Relaxed structures: HfZr2Ta3N6

Biaxial strain was applied to HfZr2Ta3N6 in the (010) plane. Positive strain is tensile. Indices refer to the conventional cell of the ordered crystal (Pmm2). The atoms and the rest of the lattice relaxed, so that the only stress is the imposed one.

HfZr2Ta3N6 (Pmm2), -1% biaxial strain in the (010) plane, relaxed in PBE:
{"group": "Pmm2", "cell": {"a": 3.14, "b": 4.511, "c": 9.466}, "sites": [["Hf", "1d", 0.5, 0.5, 0.8346], ["N", "1b", 0, 0.5, 0.3311], ["N", "1b", 0, 0.5, 0.6677], ["N", "1b", 0, 0.5, 0.9991], ["N", "1c", 0.5, 0, 0.1647], ["N", "1c", 0.5, 0, 0.4966], ["N", "1c", 0.5, 0, 0.8407], ["Ta", "1a", 0, 0, 0.0063], ["Ta", "1d", 0.5, 0.5, 0.1621], ["Ta", "1d", 0.5, 0.5, 0.5019], ["Zr", "1a", 0, 0, 0.3315], ["Zr", "1a", 0, 0, 0.6637]]}

HfZr2Ta3N6 (Pmm2), -0.5% biaxial strain in the (010) plane, relaxed in PBE:
{"group": "Pmm2", "cell": {"a": 3.156, "b": 4.502, "c": 9.513}, "sites": [["Hf", "1d", 0.5, 0.5, 0.8347], ["N", "1b", 0, 0.5, 0.331], ["N", "1b", 0, 0.5, 0.6681], ["N", "1b", 0, 0.5, 0.9986], ["N", "1c", 0.5, 0, 0.1651], ["N", "1c", 0.5, 0, 0.4963], ["N", "1c", 0.5, 0, 0.8409], ["Ta", "1a", 0, 0, 0.0071], ["Ta", "1d", 0.5, 0.5, 0.1612], ["Ta", "1d", 0.5, 0.5, 0.5025], ["Zr", "1a", 0, 0, 0.3314], ["Zr", "1a", 0, 0, 0.6632]]}

HfZr2Ta3N6 (Pmm2), +0.5% biaxial strain in the (010) plane, relaxed in PBE:
{"group": "Pmm2", "cell": {"a": 3.188, "b": 4.483, "c": 9.609}, "sites": [["Hf", "1d", 0.5, 0.5, 0.8348], ["N", "1b", 0, 0.5, 0.3309], ["N", "1b", 0, 0.5, 0.6689], ["N", "1b", 0, 0.5, 0.9972], ["N", "1c", 0.5, 0, 0.166], ["N", "1c", 0.5, 0, 0.4956], ["N", "1c", 0.5, 0, 0.8414], ["Ta", "1a", 0, 0, 0.0091], ["Ta", "1d", 0.5, 0.5, 0.1592], ["Ta", "1d", 0.5, 0.5, 0.5038], ["Zr", "1a", 0, 0, 0.3312], ["Zr", "1a", 0, 0, 0.662]]}

HfZr2Ta3N6 (Pmm2), +1% biaxial strain in the (010) plane, relaxed in PBE:
{"group": "Pmm2", "cell": {"a": 3.204, "b": 4.472, "c": 9.657}, "sites": [["Hf", "1d", 0.5, 0.5, 0.8349], ["N", "1b", 0, 0.5, 0.3308], ["N", "1b", 0, 0.5, 0.6696], ["N", "1b", 0, 0.5, 0.9963], ["N", "1c", 0.5, 0, 0.1665], ["N", "1c", 0.5, 0, 0.4953], ["N", "1c", 0.5, 0, 0.8416], ["Ta", "1a", 0, 0, 0.0103], ["Ta", "1d", 0.5, 0.5, 0.1577], ["Ta", "1d", 0.5, 0.5, 0.5046], ["Zr", "1a", 0, 0, 0.3312], ["Zr", "1a", 0, 0, 0.6612]]}

HfZr2Ta3N6 (Pmm2), +1% biaxial strain in the (010) plane, other dimensions held, relaxed in PBE:
{"group": "Pmm2", "cell": {"a": 3.204, "b": 4.492, "c": 9.657}, "sites": [["Hf", "1d", 0.5, 0.5, 0.8349], ["N", "1b", 0, 0.5, 0.3306], ["N", "1b", 0, 0.5, 0.6694], ["N", "1b", 0, 0.5, 0.9965], ["N", "1c", 0.5, 0, 0.1665], ["N", "1c", 0.5, 0, 0.4954], ["N", "1c", 0.5, 0, 0.8416], ["Ta", "1a", 0, 0, 0.0101], ["Ta", "1d", 0.5, 0.5, 0.1579], ["Ta", "1d", 0.5, 0.5, 0.5044], ["Zr", "1a", 0, 0, 0.3314], ["Zr", "1a", 0, 0, 0.6613]]}
